Relaxed structures: Cu3AsSe4

In Cu3AsSe4, one Cu atom in 12 (site 2 of 2) was replaced by Li, Ge or Sb. All runs used one cell of 32 atoms, in which the atoms and the lattice relaxed.

Cu3AsSe4 (I-42m), relaxed in optPBE-vdW (VASP):
{"group": "I-42m", "cell": {"a": 5.673, "c": 11.287}, "sites": [["As", "2b", 0, 0, 0.5], ["Cu", "2a", 0, 0, 0], ["Cu", "4d", 0, 0.5, 0.25], ["Se", "8i", 0.2429, 0.2429, 0.8702]]}

Li substituting for Cu (site 2 of 2) in Cu3AsSe4 (I-42m), 1 in 12, relaxed in r2SCAN (our DFT code):
{"group": "I-4", "cell": {"a": 7.873, "c": 22.236}, "sites": [["As", "8g", 0.2477, 0.749, 0.1244], ["Cu", "2a", 0, 0, 0], ["Cu", "2b", 0, 0, 0.5], ["Cu", "2c", 0, 0.5, 0.25], ["Cu", "4e", 0, 0, 0.2504], ["Cu", "4f", 0, 0.5, 0.5007], ["Cu", "8g", 0.2489, 0.7491, 0.3758], ["Li", "2d", 0, 0.5, 0.75], ["Se", "8g", 0.0012, 0.7565, 0.6858], ["Se", "8g", 0.003, 0.749, 0.4402], ["Se", "8g", 0.0041, 0.7504, 0.9395], ["Se", "8g", 0.0053, 0.2496, 0.1897]]}

Li substituting for Cu (site 2 of 2) in Cu3AsSe4 (I-42m), 1 in 12, relaxed in PBEsol (our DFT code):
{"group": "I-4", "cell": {"a": 7.824, "c": 22.073}, "sites": [["As", "8g", 0.2471, 0.7488, 0.1241], ["Cu", "2a", 0, 0, 0], ["Cu", "2b", 0, 0, 0.5], ["Cu", "2c", 0, 0.5, 0.25], ["Cu", "4e", 0, 0, 0.2504], ["Cu", "4f", 0, 0.5, 0.5009], ["Cu", "8g", 0.2486, 0.7496, 0.3756], ["Li", "2d", 0, 0.5, 0.75], ["Se", "8g", 0.0016, 0.2432, 0.6863], ["Se", "8g", 0.0077, 0.7488, 0.441], ["Se", "8g", 0.0088, 0.7506, 0.9401], ["Se", "8g", 0.0094, 0.2495, 0.1905]]}

Li substituting for Cu (site 2 of 2) in Cu3AsSe4 (I-42m), 1 in 12, relaxed in optPBE-vdW (VASP):
{"group": "I-4", "cell": {"a": 8.026, "c": 22.66}, "sites": [["As", "8g", 0.2477, 0.7495, 0.1244], ["Cu", "2a", 0, 0, 0], ["Cu", "2b", 0, 0, 0.5], ["Cu", "2c", 0, 0.5, 0.25], ["Cu", "4e", 0, 0, 0.2507], ["Cu", "4f", 0, 0.5, 0.5006], ["Cu", "8g", 0.2488, 0.7504, 0.3755], ["Li", "2d", 0, 0.5, 0.75], ["Se", "8g", 0.0006, 0.245, 0.6866], ["Se", "8g", 0.0062, 0.7493, 0.4405], ["Se", "8g", 0.008, 0.7503, 0.94], ["Se", "8g", 0.0088, 0.2494, 0.1903]]}

Li substituting for Cu (site 2 of 2) in Cu3AsSe4 (I-42m), 1 in 12, relaxed in HSE06 (our DFT code):
{"group": "I-4", "cell": {"a": 7.926, "c": 22.166}, "sites": [["As", "8g", 0.2484, 0.7485, 0.1245], ["Cu", "2a", 0, 0, 0], ["Cu", "2b", 0, 0, 0.5], ["Cu", "2c", 0, 0.5, 0.25], ["Cu", "4e", 0, 0, 0.2501], ["Cu", "4f", 0, 0.5, 0.501], ["Cu", "8g", 0.2491, 0.7496, 0.3755], ["Li", "2d", 0, 0.5, 0.75], ["Se", "8g", 0.0051, 0.7499, 0.1879], ["Se", "8g", 0.0055, 0.2513, 0.4389], ["Se", "8g", 0.0062, 0.2492, 0.9379], ["Se", "8g", 0.0077, 0.7546, 0.6859]]}

Ge substituting for Cu (site 2 of 2) in Cu3AsSe4 (I-42m), 1 in 12, relaxed in r2SCAN (our DFT code):
{"group": "I-4", "cell": {"a": 7.899, "c": 22.616}, "sites": [["As", "8g", 0.2461, 0.249, 0.3762], ["Cu", "2a", 0, 0, 0], ["Cu", "2b", 0, 0, 0.5], ["Cu", "2c", 0, 0.5, 0.25], ["Cu", "4e", 0, 0, 0.2373], ["Cu", "4f", 0, 0.5, 0.5031], ["Cu", "8g", 0.2487, 0.7512, 0.88], ["Ge", "2d", 0, 0.5, 0.75], ["Se", "8g", 0.0013, 0.7543, 0.9407], ["Se", "8g", 0.0039, 0.7466, 0.4415], ["Se", "8g", 0.0056, 0.2598, 0.1832], ["Se", "8g", 0.0427, 0.2399, 0.697]]}

Ge substituting for Cu (site 2 of 2) in Cu3AsSe4 (I-42m), 1 in 12, relaxed in PBEsol (our DFT code):
{"group": "I-4", "cell": {"a": 7.847, "c": 22.401}, "sites": [["As", "8g", 0.2483, 0.2495, 0.3757], ["Cu", "2a", 0, 0, 0], ["Cu", "2b", 0, 0, 0.5], ["Cu", "2c", 0, 0.5, 0.25], ["Cu", "4e", 0, 0, 0.2386], ["Cu", "4f", 0, 0.5, 0.5019], ["Cu", "8g", 0.2483, 0.2495, 0.12], ["Ge", "2d", 0, 0.5, 0.75], ["Se", "8g", 0.0051, 0.7531, 0.9414], ["Se", "8g", 0.0051, 0.748, 0.4416], ["Se", "8g", 0.0095, 0.2592, 0.1847], ["Se", "8g", 0.0388, 0.2372, 0.6951]]}

Ge substituting for Cu (site 2 of 2) in Cu3AsSe4 (I-42m), 1 in 12, relaxed in optPBE-vdW (VASP):
{"group": "I-4", "cell": {"a": 8.047, "c": 23.027}, "sites": [["As", "8g", 0.2467, 0.2487, 0.376], ["Cu", "2a", 0, 0, 0], ["Cu", "2b", 0, 0, 0.5], ["Cu", "2c", 0, 0.5, 0.25], ["Cu", "4e", 0, 0, 0.2377], ["Cu", "4f", 0, 0.5, 0.5023], ["Cu", "8g", 0.2482, 0.7517, 0.8799], ["Ge", "2d", 0, 0.5, 0.75], ["Se", "8g", 0.0028, 0.7536, 0.941], ["Se", "8g", 0.0055, 0.7475, 0.4413], ["Se", "8g", 0.0068, 0.2594, 0.1839], ["Se", "8g", 0.0383, 0.2395, 0.6957]]}

Ge substituting for Cu (site 2 of 2) in Cu3AsSe4 (I-42m), 1 in 12, relaxed in HSE06 (our DFT code) (doubtful: the run may have ended in a false, metastable or unconverged electronic or spin state):
{"group": "I-4", "cell": {"a": 7.968, "c": 22.469}, "sites": [["As", "8g", 0.2436, 0.7485, 0.1248], ["Cu", "2a", 0, 0, 0], ["Cu", "2b", 0, 0, 0.5], ["Cu", "2c", 0, 0.5, 0.25], ["Cu", "4e", 0, 0, 0.24], ["Cu", "4f", 0, 0.5, 0.5004], ["Cu", "8g", 0.2448, 0.7527, 0.8807], ["Ge", "2d", 0, 0.5, 0.75], ["Se", "8g", 0.0042, 0.2505, 0.4388], ["Se", "8g", 0.0065, 0.2572, 0.1844], ["Se", "8g", 0.0087, 0.2479, 0.9403], ["Se", "8g", 0.0295, 0.2466, 0.6933]]}

Sb substituting for Cu (site 2 of 2) in Cu3AsSe4 (I-42m), 1 in 12, relaxed in r2SCAN (our DFT code):
32
Lattice="5.6721 -5.4493 -0.3076 -5.5932 -5.3689 0.1081 0.3773 5.2065 -11.5015" pbc="T T T"
Se -0.575 1.19 -10.445
Se -1.153 -4.328 -10.304
Se 1.578 -1.738 -10.027
Se -4.058 -1.234 -9.616
Cu 2.873 -0.114 -8.923
Cu -0.105 -2.818 -8.752
Sb -2.693 0.593 -8.519
Cu 0.076 2.656 -8.509
Se 4.156 -1.568 -7.519
Se -1.378 -1.428 -7.268
Se 1.599 1.261 -7.328
Se 1.124 -3.98 -6.962
Cu 2.94 -2.758 -5.834
As 0.242 -0.076 -5.774
As -0.022 -5.683 -5.713
Cu -2.694 -2.76 -5.731
Se 4.492 -4.118 -4.618
Se 1.746 -6.929 -4.457
Se -1.299 -4.102 -4.297
Se 1.672 -1.44 -4.297
Cu 3.238 -5.562 -3.209
Cu 0.388 -8.303 -3.074
Cu 0.306 -2.903 -3.009
Cu -2.532 -5.46 -2.779
Se 1.722 -4.375 -1.782
Se -1.092 -7.014 -1.694
Se -0.958 -1.433 -1.603
Se -3.928 -4.172 -1.322
As 2.797 -2.697 -0.37
Cu 0.294 -5.646 -0.285
Cu 0.126 -10.749 -0.204
As -2.527 -2.574 -0.066

Sb substituting for Cu (site 2 of 2) in Cu3AsSe4 (I-42m), 1 in 12, relaxed in PBEsol (our DFT code):
32
Lattice="5.6207 -5.3512 -0.306 -5.5574 -5.288 0.1117 0.3867 5.125 -11.4193" pbc="T T T"
Cu 0.5 -5.453 -11.595
Se -0.564 1.159 -10.362
Se -1.143 -4.278 -10.208
Se 1.569 -1.773 -9.926
Se -3.99 -1.235 -9.544
Cu 2.837 -0.096 -8.872
Cu -0.15 -2.776 -8.658
Sb -2.701 0.727 -8.485
Cu 0.071 2.601 -8.492
Se 4.098 -1.577 -7.511
Se 1.611 1.261 -7.303
Se -1.408 -1.356 -7.241
Se 1.071 -3.875 -6.888
Cu 2.912 -2.725 -5.812
As 0.25 -0.099 -5.752
As -0.045 -5.635 -5.659
Cu -2.66 -2.697 -5.711
Se 4.455 -4.033 -4.592
Se 1.757 -6.828 -4.403
Se -1.31 -4.019 -4.257
Se 1.703 -1.435 -4.245
Cu 3.233 -5.462 -3.18
Cu 0.372 -8.166 -3.053
Cu 0.325 -2.885 -2.999
Cu -2.525 -5.351 -2.732
Se 1.706 -4.337 -1.756
Se -1.08 -6.887 -1.673
Se -0.895 -1.403 -1.609
Se -3.922 -4.107 -1.289
Cu 0.307 -5.574 -0.259
As 2.753 -2.621 -0.344
As -2.511 -2.477 -0.062

Sb substituting for Cu (site 2 of 2) in Cu3AsSe4 (I-42m), 1 in 12, relaxed in optPBE-vdW (VASP):
32
Lattice="5.7843 -5.5383 -0.2906 -5.7148 -5.4681 0.1043 0.3618 5.3151 -11.702" pbc="T T T"
Se -0.639 1.222 -10.621
Se -1.196 -4.402 -10.468
Se 1.604 -1.75 -10.198
Se -4.176 -1.293 -9.817
Cu 2.91 -0.089 -9.059
Cu -0.115 -2.859 -8.92
Sb -2.779 0.582 -8.682
Cu 0.039 2.692 -8.657
Se 4.195 -1.608 -7.655
Se -1.436 -1.458 -7.417
Se 1.628 1.314 -7.447
Se 1.123 -4.04 -7.076
Cu 2.979 -2.806 -5.925
As 0.237 -0.08 -5.875
As -0.052 -5.783 -5.801
Cu -2.766 -2.786 -5.82
Se 4.573 -4.158 -4.676
Se 1.782 -7.02 -4.501
Se -1.344 -4.152 -4.36
Se 1.715 -1.467 -4.348
Cu 3.296 -5.618 -3.233
Cu 0.398 -8.439 -3.124
Cu 0.299 -2.939 -3.049
Cu -2.581 -5.557 -2.818
Se 1.742 -4.417 -1.782
Se -1.102 -7.122 -1.708
Se -0.998 -1.44 -1.633
Se -4.033 -4.259 -1.354
Cu 0.31 -5.739 -0.279
As 2.873 -2.715 -0.328
Cu 0.12 -10.95 -0.191
As -2.617 -2.619 -0.061

Sb substituting for Cu (site 2 of 2) in Cu3AsSe4 (I-42m), 1 in 12, relaxed in HSE06 (our DFT code):
32
Lattice="5.613 -5.5896 -0.2424 -5.5562 -5.5288 0.0792 0.2909 5.3885 -11.4319" pbc="T T T"
Cu 0.389 -5.636 -11.526
Se -1.24 -4.327 -10.261
Se -0.614 1.376 -10.322
Se 1.837 -1.82 -10.194
Se -3.841 -1.119 -9.548
Cu 2.947 -0.111 -8.865
Cu 0.024 -2.917 -8.83
Cu 0.222 2.951 -8.397
Sb -2.539 0.622 -8.295
Se 4.187 -1.497 -7.275
Se 1.497 1.194 -7.328
Se -1.212 -1.441 -7.183
Se 1.077 -4.042 -6.873
Cu -2.76 -2.889 -5.784
As -0.078 -5.71 -5.673
Cu 2.888 -2.796 -5.681
As 0.204 -0.064 -5.723
Se 1.507 -7.09 -4.518
Se 4.395 -4.346 -4.546
Se -1.407 -4.291 -4.285
Se 1.439 -1.47 -4.235
Cu 3.042 -5.777 -3.186
Cu 0.214 -8.499 -3.03
Cu 0.072 -2.975 -2.89
Cu -2.642 -5.673 -2.766
Se 1.628 -4.437 -1.812
Se -1.258 -7.228 -1.612
Se -3.983 -4.246 -1.361
Se -1.187 -1.459 -1.449
Cu 0.231 -5.786 -0.318
As 2.635 -2.819 -0.337
As -2.587 -2.81 -0.063
